Computed properties of Ca2LaInSe3S (Pm)

Ca2LaInSe3S was built from Ca2LaInSe4 (P2/m) by replacing 25% of the Se by S in an ordered pattern.

The geometry is from r2SCAN (VASP, 450 eV cutoff) under symmetry constraints. Values from the hybrid HSE06 (VASP) and PBEsol (VASP) follow a separate relaxation.

Computing times, on virtual CPUs of a shared Intel Xeon server
Method | k-points | One run
r2SCAN (VASP) | 4×6×4 | 4 min on 2 CPUs
PBEsol (VASP) | 4×6×4 | 3.8 min on 1 CPU
MS1 (VASP) | 4×6×4 | 4.4 min on 2 CPUs
r2SCAN0 (VASP) | 2×4×2 | 3.2 min on 16 CPUs
HSE06 (VASP) | 2×4×2 | 2.5 min on 16 CPUs
One run is the wall time to compute the 8-atom cell from scratch, at fixed geometry with those k-points, plus any analysis of its bands, orbitals and charges, which differs between methods. Semilocal runs correct the energies, forces and stresses of r2SCAN0 (VASP) and HSE06 (VASP) for a coarse k-mesh, and a single run's time leaves them out.

The formation energy's elemental references include the S8 molecule. The HSE06 k-mesh is coarse, which can put its gap about 0.1 eV off.

The crystal is monoclinic (Pm). Its primitive cell in POSCAR format:
Ca2LaInSe3S
1.0
7.3312 0 0.0094
0 4.2722 0
-2.406 0 7.1085
Ca S Se In La
2 1 3 1 1
Direct
0.002 0 0.997
0.0069 0.5 0.5061
0.243 0 0.7656
0.7549 0 0.2436
0.2352 0.5 0.2291
0.7682 0.5 0.7674
0.4971 0 0.4998
0.4928 0.5 0.9914

La has 2 S at 2.97 and 4 Se at 2.98 to 3.08 Å; In has 1 S at 3.13 and 5 Se at 3.10 to 3.16 Å.

Property | Method and value
Band gap (eV) | r2SCAN gives 0.09, HSE06 gives 0.42, PBEsol gives 0.00
Formation energy (eV/atom) | r2SCAN gives −1.896, HSE06 gives −1.809, PBEsol gives −1.647
Volume per atom (Å³) | r2SCAN gives 27.84, HSE06 gives 27.84, PBEsol gives 26.62
Bulk modulus (GPa) | r2SCAN gives 47, PBEsol gives 48
Harmonic-mean electron mass (m_e) | HSE06 gives 0.500
Harmonic-mean hole mass (m_e) | HSE06 gives 0.47

r2SCAN0 typically makes a semiconductor's gap 0.7 eV too wide. The hybrid r2SCAN0 in the program VASP disagrees on the band gap, giving 1.17 eV.

At 0 K, PBEsol finds no imaginary vibration at the zone centre.